Relaxed structures: W2Mo2S5Se3

One point defect at a time was put into W2Mo2S5Se3: S vacancy (site 4 of 5); Mo vacancy (site 2 of 2); W vacancy (next to 6 S). The perfect cell has 36 atoms. Its lattice was held, and the atoms relaxed.

W2Mo2S5Se3 (P3m1), relaxed in r2SCAN+D3(BJ):
{"group": "P3m1", "cell": {"a": 3.215, "c": 25.273}, "sites": [["Mo", "1a", 0, 0, 0.6203], ["Mo", "1b", "1/3", "2/3", 0.3789], ["S", "1a", 0, 0, 0.4393], ["S", "1a", 0, 0, 0.8119], ["S", "1b", "1/3", "2/3", 0.0648], ["S", "1b", "1/3", "2/3", 0.1871], ["S", "1b", "1/3", "2/3", 0.5599], ["Se", "1a", 0, 0, 0.3118], ["Se", "1a", 0, 0, 0.94], ["Se", "1b", "1/3", "2/3", 0.6874], ["W", "1a", 0, 0, 0.1259], ["W", "1b", "1/3", "2/3", 0.8726]]}

W2Mo2S5Se3 (P3m1), relaxed in rVV10:
{"group": "P3m1", "cell": {"a": 3.265, "c": 25.45}, "sites": [["Mo", "1a", 0, 0, 0.3799], ["Mo", "1b", "1/3", "2/3", 0.621], ["S", "1a", 0, 0, 0.1886], ["S", "1a", 0, 0, 0.5602], ["S", "1b", "1/3", "2/3", 0.4407], ["S", "1b", "1/3", "2/3", 0.8124], ["S", "1b", "1/3", "2/3", 0.9357], ["Se", "1a", 0, 0, 0.0592], ["Se", "1a", 0, 0, 0.6889], ["Se", "1b", "1/3", "2/3", 0.3119], ["W", "1a", 0, 0, 0.8741], ["W", "1b", "1/3", "2/3", 0.1275]]}

A neutral S vacancy (site 4 of 5) in W2Mo2S5Se3 (P3m1), 36-atom cell, relaxed in r2SCAN+D3(BJ):
{"group": "P31m", "cell": {"a": 5.569, "c": 25.273}, "sites": [["Mo", "1a", 0, 0, 0.6209], ["Mo", "2b", "1/3", "2/3", 0.6211], ["Mo", "3c", 0, 0.6667, 0.3792], ["S", "1a", 0, 0, 0.4397], ["S", "2b", "1/3", "2/3", 0.4396], ["S", "2b", "1/3", "2/3", 0.8114], ["S", "3c", 0, 0.6665, 0.5606], ["S", "3c", 0, 0.6666, 0.1871], ["S", "3c", 0, 0.6667, 0.0648], ["Se", "1a", 0, 0, 0.3121], ["Se", "1a", 0, 0, 0.939], ["Se", "2b", "1/3", "2/3", 0.3121], ["Se", "2b", "1/3", "2/3", 0.9383], ["Se", "3c", 0, 0.6673, 0.6881], ["W", "1a", 0, 0, 0.1259], ["W", "2b", "1/3", "2/3", 0.1259], ["W", "3c", 0, 0.6739, 0.8716]]}

A neutral S vacancy (site 4 of 5) in W2Mo2S5Se3 (P3m1), 36-atom cell, relaxed in rVV10:
{"group": "P31m", "cell": {"a": 5.654, "c": 25.45}, "sites": [["Mo", "1a", 0, 0, 0.6208], ["Mo", "2b", "1/3", "2/3", 0.621], ["Mo", "3c", 0, 0.6667, 0.3794], ["S", "1a", 0, 0, 0.4402], ["S", "2b", "1/3", "2/3", 0.4402], ["S", "2b", "1/3", "2/3", 0.8108], ["S", "3c", 0, 0.6665, 0.5602], ["S", "3c", 0, 0.6666, 0.1874], ["S", "3c", 0, 0.6667, 0.0641], ["Se", "1a", 0, 0, 0.3115], ["Se", "1a", 0, 0, 0.9398], ["Se", "2b", "1/3", "2/3", 0.3115], ["Se", "2b", "1/3", "2/3", 0.9389], ["Se", "3c", 0, 0.6673, 0.689], ["W", "1a", 0, 0, 0.1258], ["W", "2b", "1/3", "2/3", 0.1258], ["W", "3c", 0, 0.6742, 0.8713]]}

A neutral Mo vacancy (site 2 of 2) in W2Mo2S5Se3 (P3m1), 36-atom cell, spin-polarized, relaxed in r2SCAN+D3(BJ):
{"group": "P31m", "cell": {"a": 5.569, "c": 25.273}, "sites": [["Mo", "2b", "1/3", "2/3", 0.613], ["Mo", "3c", 0, 0.6664, 0.3803], ["S", "1a", 0, 0, 0.4406], ["S", "1a", 0, 0, 0.8124], ["S", "2b", "1/3", "2/3", 0.4408], ["S", "2b", "1/3", "2/3", 0.8126], ["S", "3c", 0, 0.6629, 0.5582], ["S", "3c", 0, 0.6667, 0.1881], ["S", "3c", 0, 0.6667, 0.0658], ["Se", "1a", 0, 0, 0.3132], ["Se", "1a", 0, 0, 0.9406], ["Se", "2b", "1/3", "2/3", 0.3132], ["Se", "2b", "1/3", "2/3", 0.9407], ["Se", "3c", 0, 0.6519, 0.6847], ["W", "1a", 0, 0, 0.127], ["W", "2b", "1/3", "2/3", 0.127], ["W", "3c", 0, 0.6666, 0.8733]]}

A neutral Mo vacancy (site 2 of 2) in W2Mo2S5Se3 (P3m1), 36-atom cell, spin-polarized, relaxed in rVV10:
{"group": "P31m", "cell": {"a": 5.654, "c": 25.45}, "sites": [["Mo", "2b", "1/3", "2/3", 0.6129], ["Mo", "3c", 0, 0.6664, 0.3803], ["S", "1a", 0, 0, 0.4409], ["S", "1a", 0, 0, 0.8119], ["S", "2b", "1/3", "2/3", 0.4411], ["S", "2b", "1/3", "2/3", 0.8122], ["S", "3c", 0, 0.6633, 0.558], ["S", "3c", 0, 0.6667, 0.1885], ["S", "3c", 0, 0.6667, 0.0653], ["Se", "1a", 0, 0, 0.3123], ["Se", "1a", 0, 0, 0.9415], ["Se", "2b", "1/3", "2/3", 0.3123], ["Se", "2b", "1/3", "2/3", 0.9416], ["Se", "3c", 0, 0.6554, 0.6856], ["W", "1a", 0, 0, 0.1269], ["W", "2b", "1/3", "2/3", 0.1269], ["W", "3c", 0, 0.6666, 0.8732]]}

A neutral W vacancy (next to 6 S) in W2Mo2S5Se3 (P3m1), 36-atom cell, relaxed in r2SCAN+D3(BJ):
35
Lattice="0 5.5687 0 -4.8226 -2.7843 0 0 0 25.2729" pbc="T T T"
S -3.192 -1.762 1.68
S -4.761 0.857 1.68
S -1.709 0.906 1.68
W -1.613 2.784 2.877
W -3.221 0 3.496
S -1.643 1.024 4.693
S -0.073 3.639 4.693
S -3.123 3.691 4.693
Se -3.221 0 7.859
Se -0.005 0 7.86
Se -1.613 2.784 7.867
Mo -3.221 -1.855 9.559
Mo -1.614 0.927 9.559
Mo -0.005 3.712 9.559
S -3.221 0 11.085
S -0.005 0 11.084
S -1.613 2.784 11.085
S -3.221 -1.856 14.137
S -1.613 0.928 14.137
S -0.005 3.713 14.137
Mo -3.221 0 15.662
Mo -0.005 0 15.662
Mo -1.613 2.784 15.662
Se -3.221 -1.856 17.36
Se -1.613 0.928 17.36
Se -0.005 3.713 17.36
S -3.221 0 20.539
S -0.005 0 20.54
S -1.613 2.784 20.54
W -3.22 -1.857 22.074
W -1.613 0.929 22.074
W -0.006 3.712 22.074
Se -3.221 0 23.774
Se -0.005 0 23.78
Se -1.613 2.784 23.781

A neutral W vacancy (next to 6 S) in W2Mo2S5Se3 (P3m1), 36-atom cell, relaxed in rVV10:
35
Lattice="0 5.6544 0 -4.8968 -2.8272 0 0 0 25.4501" pbc="T T T"
S -3.245 -1.792 1.681
S -4.835 0.874 1.681
S -1.73 0.918 1.681
W -1.638 2.827 2.887
W -3.27 0 3.53
S -1.664 1.036 4.736
S -3.176 3.746 4.736
S -0.073 3.7 4.736
Se -3.27 0 7.893
Se -0.006 0 7.893
Se -1.638 2.827 7.901
Mo -3.27 -1.884 9.628
Mo -1.638 0.942 9.628
Mo -0.005 3.77 9.628
S -3.27 0 11.173
S -0.006 0 11.172
S -1.638 2.827 11.173
S -3.27 -1.885 14.223
S -1.638 0.943 14.223
S -0.006 3.77 14.223
Mo -3.27 0 15.767
Mo -0.006 0 15.767
Mo -1.638 2.827 15.767
Se -3.27 -1.885 17.5
Se -1.638 0.943 17.5
Se -0.006 3.77 17.5
S -3.27 0 20.671
S -0.006 0 20.672
S -1.638 2.827 20.672
W -3.27 -1.885 22.228
W -1.638 0.943 22.228
W -0.006 3.769 22.228
Se -3.27 0 23.964
Se -0.006 0 23.97
Se -1.638 2.827 23.97
